Orthorhombic Sr2MnAs2 from first principles

The starting structure is that of K2NiAs2 (Cmcm), with Ni replaced by Mn, and K replaced by Sr.

Method
VASP relaxed the atoms and the lattice in PBE, with PBE PAW potentials (Mn_pv, As, Sr_sv), a 520 eV cutoff, Gaussian smearing of 0.1 eV and 5×4×2 k-points along the computed cell's own vectors. The spins are collinear and spin–orbit coupling is left out, so no moment has an orbital part. An atom's moment is the part within a sphere round it, so the atoms' moments needn't add up to the cell's. In a test, such moments on V to Ni lay typically 0.2 to 0.4 μB from measured ordered moments. In a test, a search of spin orders like the one below ended with antiparallel spins for three in four known antiferromagnets, and with parallel ones for seven in eight ferromagnets.

Computing times, on virtual CPUs of a shared server
Method | k-points | Work | Runs | Total CPU time
PBE (VASP) | 5×4×2 | 1 cell of 20 atoms, relaxed | 13 | 11 h
A total includes any relaxation, mostly from another method's geometry, and further runs for band edges, spin states, other properties or references, whose cells and meshes can differ.

The PBE formation energy is against the pure elements, each relaxed by the same method, and has no fitted corrections. In a test on known compounds, such values lay typically 0.05 eV per atom from measured enthalpies, and over 0.18 in one case of ten. It doesn't show whether the crystal is stable against other compounds.

Structure
The crystal is orthorhombic (Cmcm). Its 20-atom cell in fractional coordinates:
a, b, c = 5.094, 8.01, 12.729 Å; α, β, γ = 98.59°, 90°, 90°
Mn 0 0 0
Mn 0.5 0 0
Mn 0 0.5 0.5
Mn 0.5 0.5 0.5
As 0.75 0.222 0.4397
As 0.25 0.278 0.0603
As 0.25 0.5485 0.3309
As 0.75 0.9515 0.1691
As 0.75 0.722 0.9397
As 0.25 0.778 0.5603
As 0.25 0.0485 0.8309
As 0.75 0.4515 0.6691
Sr 0.75 0.817 0.3943
Sr 0.25 0.683 0.1057
Sr 0.75 0.3661 0.2113
Sr 0.25 0.1339 0.2887
Sr 0.75 0.317 0.8943
Sr 0.25 0.183 0.6057
Sr 0.75 0.8661 0.7113
Sr 0.25 0.6339 0.7887

Spin moments in μB, in the same order of atoms:
PBE: 3.08 −3.08 −3.08 3.08 0.00 0.00 0.00 0.00 0.00 0.00 0.00 0.00 0.00 0.00 0.00 0.00 0.00 0.00 0.00 0.00

Results
Property | Method and value
Net spin moment of the 20-atom cell | PBE gives 0.00 μB
Formation energy | PBE gives −0.672 eV/atom
Volume | PBE gives 25.68 Å³ per atom

In PBE the state given has antiparallel spins that cancel, and no gap or one of under 0.1 eV. Its spins started with sizes of 4 μB on Mn. The cell was doubled to hold this order. The crystal was first relaxed from a start with parallel spins, and two other patterns of signs were then tried at that geometry. The lower lay 12 meV per atom of Mn below the first state, so it was relaxed in its turn and is the one given. The first had parallel spins, with a net moment of 13.10 μB for this cell. An order that wasn't tried may lie lower. The relaxation kept the symmetry of the atoms and their starting spins. Any distortions of under 0.02 Å were then averaged out.